Relaxed structures: Ge2Sb2Te5

Biaxial strain was applied to Ge2Sb2Te5 in the (0001) plane. Positive strain is tensile. Indices refer to the conventional cell of the ordered crystal (P-3m1). The atoms and the rest of the lattice relaxed, so that the only stress is the imposed one.

Ge2Sb2Te5 (P-3m1), -0.8% biaxial strain in the (0001) plane, relaxed in rVV10:
{"group": "P-3m1", "cell": {"a": 4.314, "c": 17.519}, "sites": [["Ge", "2d", "1/3", "2/3", 0.899], ["Sb", "2c", 0, 0, 0.3176], ["Te", "1a", 0, 0, 0], ["Te", "2d", "1/3", "2/3", 0.1989], ["Te", "2d", "1/3", "2/3", 0.5832]]}

Ge2Sb2Te5 (P-3m1), -1.6% biaxial strain in the (0001) plane, relaxed in rVV10:
{"group": "P-3m1", "cell": {"a": 4.279, "c": 17.66}, "sites": [["Ge", "2d", "1/3", "2/3", 0.8991], ["Sb", "2c", 0, 0, 0.3172], ["Te", "1a", 0, 0, 0], ["Te", "2d", "1/3", "2/3", 0.1985], ["Te", "2d", "1/3", "2/3", 0.5836]]}

Ge2Sb2Te5 (P-3m1), -2.4% biaxial strain in the (0001) plane, relaxed in rVV10:
{"group": "P-3m1", "cell": {"a": 4.244, "c": 17.795}, "sites": [["Ge", "2d", "1/3", "2/3", 0.8993], ["Sb", "2c", 0, 0, 0.3167], ["Te", "1a", 0, 0, 0], ["Te", "2d", "1/3", "2/3", 0.1981], ["Te", "2d", "1/3", "2/3", 0.5842]]}

Ge2Sb2Te5 (P-3m1), -2.4% biaxial strain in the (0001) plane, other dimensions held, relaxed in rVV10:
{"group": "P-3m1", "cell": {"a": 4.244, "c": 17.384}, "sites": [["Ge", "2d", "1/3", "2/3", 0.8987], ["Sb", "2c", 0, 0, 0.3191], ["Te", "1a", 0, 0, 0], ["Te", "2d", "1/3", "2/3", 0.1997], ["Te", "2d", "1/3", "2/3", 0.5799]]}
